Relaxed structures: TiRh2Al5

In TiRh2Al5, every Ti atom was replaced by Nb, Mo, Hf or Ta. Each began in the structure of TiRh2Al5, and the atoms and the lattice relaxed within its symmetry.

NbRh2Al5 (Cm), relaxed in PBEsol:
{"group": "Cm", "cell": {"a": 18.407, "b": 2.933, "c": 4.415, "beta": 93.27}, "sites": [["Al", "2a", 0.1212, 0, 0.6678], ["Al", "2a", 0.2343, 0, 0.3188], ["Al", "2a", 0.2606, 0.5, 0.8328], ["Al", "2a", 0.3943, 0, 0.8732], ["Al", "2a", 0.4985, 0, 0.3865], ["Nb", "2a", 0.3622, 0.5, 0.3689], ["Rh", "2a", 0.0012, 0, 0.886], ["Rh", "2a", 0.1278, 0.5, 0.166]]}

NbRh2Al5 (Cm), relaxed in HSE06:
{"group": "Cm", "cell": {"a": 18.442, "b": 2.938, "c": 4.416, "beta": 92.43}, "sites": [["Al", "2a", 0.1195, 0, 0.6646], ["Al", "2a", 0.234, 0, 0.3234], ["Al", "2a", 0.2604, 0.5, 0.8379], ["Al", "2a", 0.3945, 0, 0.8768], ["Al", "2a", 0.4994, 0, 0.3805], ["Nb", "2a", 0.3621, 0.5, 0.3748], ["Rh", "2a", 0.1302, 0.5, 0.1603], ["Rh", "2a", 0.5, 0.5, 0.8816]]}

MoRh2Al5 (Cm), relaxed in PBEsol:
{"group": "Cm", "cell": {"a": 18.089, "b": 2.916, "c": 4.375, "beta": 93.47}, "sites": [["Al", "2a", 0.1215, 0, 0.6656], ["Al", "2a", 0.2388, 0, 0.3263], ["Al", "2a", 0.2605, 0.5, 0.837], ["Al", "2a", 0.3907, 0, 0.8694], ["Al", "2a", 0.496, 0, 0.3855], ["Mo", "2a", 0.3629, 0.5, 0.3635], ["Rh", "2a", 0.13, 0.5, 0.1656], ["Rh", "2a", 0.4997, 0.5, 0.8871]]}

MoRh2Al5 (Cm), relaxed in HSE06:
{"group": "Cm", "cell": {"a": 18.127, "b": 2.915, "c": 4.371, "beta": 92.76}, "sites": [["Al", "2a", 0.1203, 0, 0.6642], ["Al", "2a", 0.2385, 0, 0.3275], ["Al", "2a", 0.261, 0.5, 0.8392], ["Al", "2a", 0.391, 0, 0.8724], ["Al", "2a", 0.4964, 0, 0.3824], ["Mo", "2a", 0.3623, 0.5, 0.3674], ["Rh", "2a", 0.1319, 0.5, 0.1627], ["Rh", "2a", 0.4984, 0.5, 0.8842]]}

HfRh2Al5 (Cm), relaxed in PBEsol:
{"group": "Cm", "cell": {"a": 19.087, "b": 2.977, "c": 4.381, "beta": 94.4}, "sites": [["Al", "2a", 0.0001, 0.5, 0.3927], ["Al", "2a", 0.1218, 0, 0.679], ["Al", "2a", 0.2278, 0, 0.3033], ["Al", "2a", 0.2604, 0.5, 0.8218], ["Al", "2a", 0.4017, 0, 0.8733], ["Hf", "2a", 0.3603, 0.5, 0.3634], ["Rh", "2a", 0.0047, 0, 0.8882], ["Rh", "2a", 0.1232, 0.5, 0.1781]]}

HfRh2Al5 (Cm), relaxed in HSE06:
{"group": "Cm", "cell": {"a": 19.029, "b": 3.031, "c": 4.358, "beta": 92.83}, "sites": [["Al", "2a", 0.0015, 0.5, 0.3849], ["Al", "2a", 0.1192, 0, 0.6707], ["Al", "2a", 0.2285, 0, 0.3181], ["Al", "2a", 0.2566, 0.5, 0.8319], ["Al", "2a", 0.4025, 0, 0.8734], ["Hf", "2a", 0.3605, 0.5, 0.369], ["Rh", "2a", 0.0034, 0, 0.8858], ["Rh", "2a", 0.1279, 0.5, 0.1662]]}

TaRh2Al5 (Cm), relaxed in PBEsol:
{"group": "Cm", "cell": {"a": 18.451, "b": 2.923, "c": 4.418, "beta": 93.54}, "sites": [["Al", "2a", 0.1217, 0, 0.6712], ["Al", "2a", 0.2336, 0, 0.3162], ["Al", "2a", 0.2613, 0.5, 0.8305], ["Al", "2a", 0.3948, 0, 0.8721], ["Al", "2a", 0.4983, 0, 0.3872], ["Rh", "2a", 0.0016, 0, 0.8857], ["Rh", "2a", 0.1268, 0.5, 0.1701], ["Ta", "2a", 0.3618, 0.5, 0.367]]}

TaRh2Al5 (Cm), relaxed in HSE06:
{"group": "Cm", "cell": {"a": 18.47, "b": 2.932, "c": 4.419, "beta": 92.56}, "sites": [["Al", "2a", 0.1198, 0, 0.6661], ["Al", "2a", 0.2336, 0, 0.3227], ["Al", "2a", 0.2608, 0.5, 0.8374], ["Al", "2a", 0.3948, 0, 0.8764], ["Al", "2a", 0.4994, 0, 0.3804], ["Rh", "2a", 0.0002, 0, 0.8808], ["Rh", "2a", 0.1297, 0.5, 0.162], ["Ta", "2a", 0.3618, 0.5, 0.3742]]}
